Computed properties of CaZnHf2O6 (P4/mmm)

CaZnHf2O6 was derived from CaZnTi2O6 (P4/mmm; itself made from CaMnO3 by substitution) by replacing Ti by Hf.

How was it computed?
VASP relaxed the cell in PBEsol, with PBE PAW potentials (O, Ca_sv, Zn, Hf_pv), a 520 eV cutoff, Gaussian smearing of 0.1 eV. That geometry also served for the hybrid HSE06 (VASP). A copy was also relaxed with the machine-learned potential MACE-MPA-0.

Computing times, on virtual CPUs of a shared server
Method | k-points | One run
PBEsol (VASP) | 8×8×4 | 3.1 min on 1 CPU
HSE06 (VASP) | 4×4×2 | 7.8 min on 8 CPUs
MACE-MPA-0 | n/a | under 1 s on 1 CPU
One run is the wall time to compute the 10-atom cell from scratch, at fixed geometry with those k-points, plus any analysis of its bands, orbitals and charges, which differs between methods.

A machine-learned potential finds that this structure, once disturbed, distorts and gains at least 359 meV per atom.

Where are the atoms?
The crystal is tetragonal (P4/mmm). Its primitive cell in extended XYZ format, in Å:
10
Lattice="4.0469 0 0 0 4.0469 0 0 0 8.0966" pbc="T T T"
O 0 0 0
O 2.023 0 6.114
O 0 2.023 6.114
O 0 0 4.048
O 2.023 0 1.983
O 0 2.023 1.983
Ca 2.023 2.023 0
Hf 0 0 6.06
Hf 0 0 2.037
Zn 2.023 2.023 4.048

Hf has 6 O at 2.01 to 2.04 Å.

What is known of its stability?
At 0 K, MACE-MPA-0 finds it unstable, with imaginary vibration at the zone centre (down to 171i cm⁻¹).

What does the calculation predict?
Method | Band gap (eV) | Formation energy (eV/atom) | Volume per atom (Å³)
PBEsol | 0.14 | −2.709 | 13.26
HSE06 | 1.27 | n/a | n/a
MACE-MPA-0 | n/a | −2.785 | 13.63

mBJ in the program VASP has no result, as it failed a test of convergence.